Relaxed structures: HfV5CN5

Biaxial strain was applied to HfV5CN5 in the (0001) plane. Positive strain is tensile. The atoms and the rest of the lattice relaxed, so that the only stress is the imposed one.

HfV5CN5 (P3m1), relaxed in r2SCAN (VASP):
{"group": "P3m1", "cell": {"a": 2.848, "c": 15.9}, "sites": [["C", "1a", 0, 0, 0.4237], ["Hf", "1b", "1/3", "2/3", 0.1666], ["N", "1a", 0, 0, 0.0697], ["N", "1a", 0, 0, 0.748], ["N", "1c", "2/3", "1/3", 0.2629], ["N", "1c", "2/3", "1/3", 0.5867], ["N", "1c", "2/3", "1/3", 0.9096], ["V", "1b", "1/3", "2/3", 0.3421], ["V", "1b", "1/3", "2/3", 0.5044], ["V", "1b", "1/3", "2/3", 0.6665], ["V", "1b", "1/3", "2/3", 0.8287], ["V", "1b", "1/3", "2/3", 0.9912]]}

HfV5CN5 (P3m1), relaxed in PBE (GPAW):
{"group": "P3m1", "cell": {"a": 2.854, "c": 16.097}, "sites": [["C", "1a", 0, 0, 0.4239], ["Hf", "1b", "1/3", "2/3", 0.1667], ["N", "1a", 0, 0, 0.0694], ["N", "1a", 0, 0, 0.748], ["N", "1c", "2/3", "1/3", 0.2631], ["N", "1c", "2/3", "1/3", 0.5869], ["N", "1c", "2/3", "1/3", 0.9093], ["V", "1b", "1/3", "2/3", 0.3419], ["V", "1b", "1/3", "2/3", 0.5045], ["V", "1b", "1/3", "2/3", 0.6665], ["V", "1b", "1/3", "2/3", 0.8287], ["V", "1b", "1/3", "2/3", 0.9912]]}

HfV5CN5 (P3m1), relaxed in RPBE (VASP):
{"group": "P3m1", "cell": {"a": 2.87, "c": 16.137}, "sites": [["C", "1a", 0, 0, 0.4235], ["Hf", "1b", "1/3", "2/3", 0.1667], ["N", "1a", 0, 0, 0.0701], ["N", "1a", 0, 0, 0.748], ["N", "1c", "2/3", "1/3", 0.2624], ["N", "1c", "2/3", "1/3", 0.5867], ["N", "1c", "2/3", "1/3", 0.9096], ["V", "1b", "1/3", "2/3", 0.3417], ["V", "1b", "1/3", "2/3", 0.5043], ["V", "1b", "1/3", "2/3", 0.6664], ["V", "1b", "1/3", "2/3", 0.8289], ["V", "1b", "1/3", "2/3", 0.9915]]}

HfV5CN5 (P3m1), relaxed in LDA (SIESTA):
{"group": "P3m1", "cell": {"a": 2.795, "c": 15.903}, "sites": [["C", "1a", 0, 0, 0.4239], ["Hf", "1b", "1/3", "2/3", 0.1666], ["N", "1a", 0, 0, 0.069], ["N", "1a", 0, 0, 0.748], ["N", "1c", "2/3", "1/3", 0.2633], ["N", "1c", "2/3", "1/3", 0.5869], ["N", "1c", "2/3", "1/3", 0.9092], ["V", "1b", "1/3", "2/3", 0.3415], ["V", "1b", "1/3", "2/3", 0.5049], ["V", "1b", "1/3", "2/3", 0.6666], ["V", "1b", "1/3", "2/3", 0.8288], ["V", "1b", "1/3", "2/3", 0.9913]]}

HfV5CN5 (P3m1), -1.2% biaxial strain in the (0001) plane, relaxed in r2SCAN (VASP):
{"group": "P3m1", "cell": {"a": 2.814, "c": 16.033}, "sites": [["C", "1a", 0, 0, 0.4238], ["Hf", "1b", "1/3", "2/3", 0.1666], ["N", "1a", 0, 0, 0.0692], ["N", "1a", 0, 0, 0.748], ["N", "1c", "2/3", "1/3", 0.2633], ["N", "1c", "2/3", "1/3", 0.5868], ["N", "1c", "2/3", "1/3", 0.9094], ["V", "1b", "1/3", "2/3", 0.3417], ["V", "1b", "1/3", "2/3", 0.5044], ["V", "1b", "1/3", "2/3", 0.6665], ["V", "1b", "1/3", "2/3", 0.8288], ["V", "1b", "1/3", "2/3", 0.9914]]}

HfV5CN5 (P3m1), -1.2% biaxial strain in the (0001) plane, relaxed in PBE (GPAW):
{"group": "P3m1", "cell": {"a": 2.82, "c": 16.217}, "sites": [["C", "1a", 0, 0, 0.424], ["Hf", "1b", "1/3", "2/3", 0.1667], ["N", "1a", 0, 0, 0.0689], ["N", "1a", 0, 0, 0.7481], ["N", "1c", "2/3", "1/3", 0.2635], ["N", "1c", "2/3", "1/3", 0.587], ["N", "1c", "2/3", "1/3", 0.9091], ["V", "1b", "1/3", "2/3", 0.3417], ["V", "1b", "1/3", "2/3", 0.5045], ["V", "1b", "1/3", "2/3", 0.6665], ["V", "1b", "1/3", "2/3", 0.8288], ["V", "1b", "1/3", "2/3", 0.9913]]}

HfV5CN5 (P3m1), -2.4% biaxial strain in the (0001) plane, relaxed in r2SCAN (VASP):
{"group": "P3m1", "cell": {"a": 2.779, "c": 16.154}, "sites": [["C", "1a", 0, 0, 0.424], ["Hf", "1b", "1/3", "2/3", 0.1666], ["N", "1a", 0, 0, 0.0686], ["N", "1a", 0, 0, 0.7481], ["N", "1c", "2/3", "1/3", 0.2638], ["N", "1c", "2/3", "1/3", 0.587], ["N", "1c", "2/3", "1/3", 0.9092], ["V", "1b", "1/3", "2/3", 0.3415], ["V", "1b", "1/3", "2/3", 0.5044], ["V", "1b", "1/3", "2/3", 0.6665], ["V", "1b", "1/3", "2/3", 0.8288], ["V", "1b", "1/3", "2/3", 0.9914]]}

HfV5CN5 (P3m1), -2.4% biaxial strain in the (0001) plane, relaxed in PBE (GPAW):
{"group": "P3m1", "cell": {"a": 2.786, "c": 16.331}, "sites": [["C", "1a", 0, 0, 0.4242], ["Hf", "1b", "1/3", "2/3", 0.1666], ["N", "1a", 0, 0, 0.0684], ["N", "1a", 0, 0, 0.7481], ["N", "1c", "2/3", "1/3", 0.2639], ["N", "1c", "2/3", "1/3", 0.5872], ["N", "1c", "2/3", "1/3", 0.9089], ["V", "1b", "1/3", "2/3", 0.3415], ["V", "1b", "1/3", "2/3", 0.5046], ["V", "1b", "1/3", "2/3", 0.6665], ["V", "1b", "1/3", "2/3", 0.8288], ["V", "1b", "1/3", "2/3", 0.9913]]}

HfV5CN5 (P3m1), -3.6% biaxial strain in the (0001) plane, relaxed in r2SCAN (VASP):
{"group": "P3m1", "cell": {"a": 2.745, "c": 16.268}, "sites": [["C", "1a", 0, 0, 0.4242], ["Hf", "1b", "1/3", "2/3", 0.1666], ["N", "1a", 0, 0, 0.0681], ["N", "1a", 0, 0, 0.7482], ["N", "1c", "2/3", "1/3", 0.2642], ["N", "1c", "2/3", "1/3", 0.5872], ["N", "1c", "2/3", "1/3", 0.909], ["V", "1b", "1/3", "2/3", 0.3414], ["V", "1b", "1/3", "2/3", 0.5045], ["V", "1b", "1/3", "2/3", 0.6665], ["V", "1b", "1/3", "2/3", 0.8288], ["V", "1b", "1/3", "2/3", 0.9913]]}

HfV5CN5 (P3m1), -3.6% biaxial strain in the (0001) plane, relaxed in PBE (GPAW):
{"group": "P3m1", "cell": {"a": 2.752, "c": 16.44}, "sites": [["C", "1a", 0, 0, 0.4243], ["Hf", "1b", "1/3", "2/3", 0.1665], ["N", "1a", 0, 0, 0.0679], ["N", "1a", 0, 0, 0.7482], ["N", "1c", "2/3", "1/3", 0.2642], ["N", "1c", "2/3", "1/3", 0.5874], ["N", "1c", "2/3", "1/3", 0.9088], ["V", "1b", "1/3", "2/3", 0.3414], ["V", "1b", "1/3", "2/3", 0.5048], ["V", "1b", "1/3", "2/3", 0.6666], ["V", "1b", "1/3", "2/3", 0.8287], ["V", "1b", "1/3", "2/3", 0.9912]]}

HfV5CN5 (P3m1), -3.6% biaxial strain in the (0001) plane, relaxed in RPBE (VASP):
{"group": "P3m1", "cell": {"a": 2.767, "c": 16.477}, "sites": [["C", "1a", 0, 0, 0.424], ["Hf", "1b", "1/3", "2/3", 0.1666], ["N", "1a", 0, 0, 0.0686], ["N", "1a", 0, 0, 0.7483], ["N", "1c", "2/3", "1/3", 0.2637], ["N", "1c", "2/3", "1/3", 0.5872], ["N", "1c", "2/3", "1/3", 0.9091], ["V", "1b", "1/3", "2/3", 0.3411], ["V", "1b", "1/3", "2/3", 0.5044], ["V", "1b", "1/3", "2/3", 0.6665], ["V", "1b", "1/3", "2/3", 0.8289], ["V", "1b", "1/3", "2/3", 0.9915]]}

HfV5CN5 (P3m1), -3.6% biaxial strain in the (0001) plane, relaxed in LDA (SIESTA):
{"group": "P3m1", "cell": {"a": 2.694, "c": 16.244}, "sites": [["C", "1a", 0, 0, 0.4242], ["Hf", "1b", "1/3", "2/3", 0.1663], ["N", "1a", 0, 0, 0.0677], ["N", "1a", 0, 0, 0.7484], ["N", "1c", "2/3", "1/3", 0.2641], ["N", "1c", "2/3", "1/3", 0.5874], ["N", "1c", "2/3", "1/3", 0.9088], ["V", "1b", "1/3", "2/3", 0.3409], ["V", "1b", "1/3", "2/3", 0.5053], ["V", "1b", "1/3", "2/3", 0.6669], ["V", "1b", "1/3", "2/3", 0.8288], ["V", "1b", "1/3", "2/3", 0.9911]]}

HfV5CN5 (P3m1), -3.6% biaxial strain in the (0001) plane, other dimensions held, relaxed in r2SCAN (VASP):
{"group": "P3m1", "cell": {"a": 2.745, "c": 15.901}, "sites": [["C", "1a", 0, 0, 0.424], ["Hf", "1b", "1/3", "2/3", 0.1666], ["N", "1a", 0, 0, 0.0687], ["N", "1a", 0, 0, 0.748], ["N", "1c", "2/3", "1/3", 0.2638], ["N", "1c", "2/3", "1/3", 0.5868], ["N", "1c", "2/3", "1/3", 0.9092], ["V", "1b", "1/3", "2/3", 0.3416], ["V", "1b", "1/3", "2/3", 0.5046], ["V", "1b", "1/3", "2/3", 0.6665], ["V", "1b", "1/3", "2/3", 0.8288], ["V", "1b", "1/3", "2/3", 0.9913]]}

HfV5CN5 (P3m1), -3.6% biaxial strain in the (0001) plane, other dimensions held, relaxed in PBE (GPAW):
{"group": "P3m1", "cell": {"a": 2.752, "c": 16.097}, "sites": [["C", "1a", 0, 0, 0.4241], ["Hf", "1b", "1/3", "2/3", 0.1666], ["N", "1a", 0, 0, 0.0684], ["N", "1a", 0, 0, 0.7481], ["N", "1c", "2/3", "1/3", 0.2639], ["N", "1c", "2/3", "1/3", 0.587], ["N", "1c", "2/3", "1/3", 0.909], ["V", "1b", "1/3", "2/3", 0.3416], ["V", "1b", "1/3", "2/3", 0.5047], ["V", "1b", "1/3", "2/3", 0.6666], ["V", "1b", "1/3", "2/3", 0.8287], ["V", "1b", "1/3", "2/3", 0.9912]]}
